Relaxed structures: NaPbIrH6

In NaPbIrH6, every Pb atom was replaced by Sr or Sn. Each began in the structure of NaPbIrH6, and the atoms and the lattice relaxed within its symmetry.

NaPbIrH6 (P3m1), relaxed in PBEsol (VASP):
{"group": "P3m1", "cell": {"a": 4.91, "c": 4.84}, "sites": [["H", "3d", 0.031, 0.5155, 0.1634], ["H", "3d", 0.1676, 0.3352, 0.5725], ["Ir", "1b", "1/3", "2/3", 0.3835], ["Na", "1a", 0, 0, 0.1481], ["Pb", "1c", "2/3", "1/3", 0.6311]]}

NaPbIrH6 (P3m1), relaxed in WC (Quantum ESPRESSO):
{"group": "P3m1", "cell": {"a": 4.917, "c": 4.81}, "sites": [["H", "3d", 0.0305, 0.5153, 0.1632], ["H", "3d", 0.1679, 0.3358, 0.5742], ["Ir", "1b", "1/3", "2/3", 0.3839], ["Na", "1a", 0, 0, 0.1424], ["Pb", "1c", "2/3", "1/3", 0.6317]]}

NaPbIrH6 (P3m1), relaxed in r2SCAN+rVV10 (VASP):
{"group": "P3m1", "cell": {"a": 4.927, "c": 4.755}, "sites": [["H", "3d", 0.0291, 0.5146, 0.1603], ["H", "3d", 0.1697, 0.3395, 0.5755], ["Ir", "1b", "1/3", "2/3", 0.3805], ["Na", "1a", 0, 0, 0.1462], ["Pb", "1c", "2/3", "1/3", 0.636]]}

NaPbIrH6 (P3m1), relaxed in TM (VASP):
{"group": "P3m1", "cell": {"a": 4.931, "c": 4.688}, "sites": [["H", "3d", 0.0264, 0.5132, 0.1585], ["H", "3d", 0.1683, 0.3367, 0.5791], ["Ir", "1b", "1/3", "2/3", 0.3815], ["Na", "1a", 0, 0, 0.143], ["Pb", "1c", "2/3", "1/3", 0.6328]]}

NaSrIrH6 (P3m1), relaxed in PBEsol (VASP):
{"group": "P3m1", "cell": {"a": 5.007, "c": 4.582}, "sites": [["H", "3d", 0.0159, 0.5079, 0.1488], ["H", "3d", 0.1775, 0.355, 0.5758], ["Ir", "1b", "1/3", "2/3", 0.3604], ["Na", "1a", 0, 0, 0.1764], ["Sr", "1c", "2/3", "1/3", 0.6596]]}

NaSrIrH6 (P3m1), relaxed in WC (Quantum ESPRESSO):
{"group": "P3m1", "cell": {"a": 5.009, "c": 4.568}, "sites": [["H", "3d", 0.0155, 0.5077, 0.1491], ["H", "3d", 0.1774, 0.3548, 0.5763], ["Ir", "1b", "1/3", "2/3", 0.3608], ["Na", "1a", 0, 0, 0.1729], ["Sr", "1c", "2/3", "1/3", 0.6602]]}

NaSrIrH6 (P3m1), relaxed in r2SCAN+rVV10 (VASP):
{"group": "P3m1", "cell": {"a": 5.013, "c": 4.583}, "sites": [["H", "3d", 0.0165, 0.5082, 0.1476], ["H", "3d", 0.1775, 0.3551, 0.5728], ["Ir", "1b", "1/3", "2/3", 0.3582], ["Na", "1a", 0, 0, 0.1809], ["Sr", "1c", "2/3", "1/3", 0.6699]]}

NaSrIrH6 (P3m1), relaxed in TM (VASP):
{"group": "P3m1", "cell": {"a": 5.015, "c": 4.534}, "sites": [["H", "3d", 0.0128, 0.5064, 0.1473], ["H", "3d", 0.1761, 0.3522, 0.5758], ["Ir", "1b", "1/3", "2/3", 0.3588], ["Na", "1a", 0, 0, 0.1785], ["Sr", "1c", "2/3", "1/3", 0.6637]]}

NaSnIrH6 (P3m1), unstable to distortion according to a learned potential, relaxed in PBEsol (VASP):
{"group": "P3m1", "cell": {"a": 4.78, "c": 4.869}, "sites": [["H", "3d", 0.024, 0.512, 0.1749], ["H", "3d", 0.1596, 0.3191, 0.573], ["Ir", "1b", "1/3", "2/3", 0.3946], ["Na", "1a", 0, 0, 0.1107], ["Sn", "1c", "2/3", "1/3", 0.6211]]}

NaSnIrH6 (P3m1), unstable to distortion according to a learned potential, relaxed in WC (Quantum ESPRESSO):
{"group": "P3m1", "cell": {"a": 4.794, "c": 4.856}, "sites": [["H", "3d", 0.0238, 0.5119, 0.1754], ["H", "3d", 0.1605, 0.321, 0.5745], ["Ir", "1b", "1/3", "2/3", 0.3948], ["Na", "1a", 0, 0, 0.1065], ["Sn", "1c", "2/3", "1/3", 0.6191]]}

NaSnIrH6 (P3m1), unstable to distortion according to a learned potential, relaxed in r2SCAN+rVV10 (VASP):
{"group": "P3m1", "cell": {"a": 4.801, "c": 4.819}, "sites": [["H", "3d", 0.0233, 0.5117, 0.1739], ["H", "3d", 0.1632, 0.3264, 0.5785], ["Ir", "1b", "1/3", "2/3", 0.393], ["Na", "1a", 0, 0, 0.1033], ["Sn", "1c", "2/3", "1/3", 0.6168]]}

NaSnIrH6 (P3m1), held on the lattice of NaPbIrH6, relaxed in r2SCAN (our DFT code):
{"group": "P3m1", "cell": {"a": 4.957, "c": 4.984}, "sites": [["H", "3d", 0.03, 0.515, 0.1804], ["H", "3d", 0.1716, 0.3433, 0.5748], ["Ir", "1b", "1/3", "2/3", 0.3908], ["Na", "1a", 0, 0, 0.1286], ["Sn", "1c", "2/3", "1/3", 0.5852]]}

NaSnIrH6 (P3m1), held on the lattice of NaPbIrH6, relaxed in PBEsol (VASP):
{"group": "P3m1", "cell": {"a": 4.91, "c": 4.84}, "sites": [["H", "3d", 0.0301, 0.515, 0.1717], ["H", "3d", 0.1672, 0.3345, 0.5806], ["Ir", "1b", "1/3", "2/3", 0.3933], ["Na", "1a", 0, 0, 0.1208], ["Sn", "1c", "2/3", "1/3", 0.5993]]}

NaSnIrH6 (P3m1), held on the lattice of NaPbIrH6, relaxed in WC (Quantum ESPRESSO):
{"group": "P3m1", "cell": {"a": 4.917, "c": 4.81}, "sites": [["H", "3d", 0.0294, 0.5147, 0.1721], ["H", "3d", 0.1676, 0.3351, 0.5825], ["Ir", "1b", "1/3", "2/3", 0.3941], ["Na", "1a", 0, 0, 0.1138], ["Sn", "1c", "2/3", "1/3", 0.5986]]}

NaSnIrH6 (P3m1), held on the lattice of NaPbIrH6, relaxed in TM (VASP):
{"group": "P3m1", "cell": {"a": 4.933, "c": 4.661}, "sites": [["H", "3d", 0.0262, 0.5131, 0.166], ["H", "3d", 0.1692, 0.3384, 0.5927], ["Ir", "1b", "1/3", "2/3", 0.3934], ["Na", "1a", 0, 0, 0.1072], ["Sn", "1c", "2/3", "1/3", 0.5935]]}
